Crystal record: Ti3Mn3IrRh2Sn3 (Imm2)

This crystal was built from TiMnRhGe (F-43m) by replacing Ge by Sn, then replacing 33.3% of the Rh by Ir in an ordered pattern.

Method
r2SCAN: meta-GGA DFT (our DFT code), gave the structure
HSE06: hybrid DFT (our DFT code), relaxed for itself
PBEsol: plane-wave DFT (our DFT code), relaxed for itself
HISS+SOC: hybrid DFT (our DFT code), relaxed for itself

Computing times, on virtual CPUs of a shared AMD EPYC server
Method | k-points | One run
r2SCAN (our DFT code) | 6×6×6 | 2.3 min on 1 CPU
PBEsol (our DFT code) | 6×6×6 | 95 s on 1 CPU
r2SCAN+rVV10 (our DFT code) | 6×6×6 | 73 s on 1 CPU
TM (VASP) | 6×6×6 | not given
HSE06 (our DFT code) | 4×4×4 | 2 min on 2 CPUs
HISS+SOC (our DFT code) | 4×4×4 | 3.8 min on 16 CPUs
One run is the wall time to compute the 12-atom cell from scratch, at fixed geometry with those k-points, plus any analysis of its bands, orbitals and charges, which differs between methods. Semilocal runs correct the energies, forces and stresses of HSE06 (our DFT code) and HISS+SOC (our DFT code) for a coarse k-mesh, and a single run's time leaves them out.

The properties listed below are for a state with no moment on Mn. The formation energy's elemental references include antiferromagnetic fcc Mn. HISS is a doubly range-separated hybrid on PBE, with exact exchange only at middle range. The HSE06 k-mesh is coarse, which can put its gap about 0.05 eV off.

Structure
The crystal is orthorhombic (Imm2). Its primitive cell in extended XYZ format, in Å:
12
Lattice="4.3702 0 0 0 0 6.1804 2.1851 -6.5557 -3.0902" pbc="T T T"
Ti 4.37 -0.01 0.009
Ti 2.185 -2.185 3.073
Ti 4.37 -4.36 0.009
Mn 2.185 -0.014 1.547
Mn 4.37 -2.185 4.631
Mn 2.185 -4.357 1.547
Sn 4.37 -4.387 3.105
Sn 2.185 -6.539 0.014
Sn 2.185 -2.185 -0.029
Ir 4.37 -2.185 1.546
Rh 2.185 -4.374 -1.546
Rh 4.37 -6.552 1.545

Stability
At 0 K, r2SCAN finds no imaginary vibration at the zone centre.

Properties
Property | r2SCAN | HSE06 | PBEsol | HISS+SOC
Band gap (eV) | 0.24 | 0.87 | 0.02 | 1.11
Formation energy (eV/atom) | −0.410 | −0.294 | −0.466 | n/a
Volume per atom (Å³) | 14.76 | 14.66 | 14.50 | 14.56
Bulk modulus (GPa) | n/a | n/a | 209 | n/a
Harmonic-mean hole mass (m_e) | n/a | 0.39 | n/a | 0.50
Shear modulus (GPa) | n/a | n/a | 98 | n/a